Computed properties of MnFe2Pd3 (Pmmm)

MnFe2Pd3 was derived from MnFe2Ni3 (Pmmm; itself made from NiFe by substitution) by replacing Ni by Pd.

The geometry is from PBEsol (GPAW, 650 eV cutoff) under symmetry constraints. Single-point runs followed with r2SCAN (GPAW). Values from the machine-learned potential MACE-MPA-0 follow a separate relaxation.

Computing times, on virtual CPUs of a shared server
Method | k-points | One run
PBEsol (GPAW) | 17×11×6 | 7.4 min on 8 CPUs
r2SCAN (GPAW) | 17×11×6 | 2.7 h on 8 CPUs
MACE-MPA-0 | n/a | under 1 s on 1 CPU
One run is the wall time to compute the 6-atom cell from scratch, at fixed geometry with those k-points, plus any analysis of its bands, orbitals and charges, which differs between methods.

The density of states is a broadened average over interpolated bands, and can be 20% or more from the value at the Fermi level itself. The formation energy's elemental references include antiferromagnetic fcc Mn. The spins were started parallel, and another order may lie lower.

Orthorhombic, Pmmm (No. 47), with a = 2.733 Å, b = 3.675 Å, c = 8.125 Å
Mn 1c (0, 0, 1/2)
Fe 2q (0, 0, 0.157)
Pd 1f (1/2, 1/2, 0), 2t (1/2, 1/2, 0.330)

Property | Method and value
Formation energy (eV/atom) | PBEsol gives −0.029, MACE-MPA-0 gives −0.093
Spin moment per atom (μB) | PBEsol gives 1.77, r2SCAN gives 1.87
Volume per atom (Å³) | PBEsol gives 13.60, MACE-MPA-0 gives 14.38
Bulk modulus (GPa) | MACE-MPA-0 gives 156
Density of states at E_F (states/eV per atom) | PBEsol gives 0.62, r2SCAN gives 0.53

It has no band gap in PBEsol, and the states at the Fermi level are mainly Fe d and Pd d.

At 0 K, MACE-MPA-0 finds no imaginary vibration in a supercell of 48 atoms.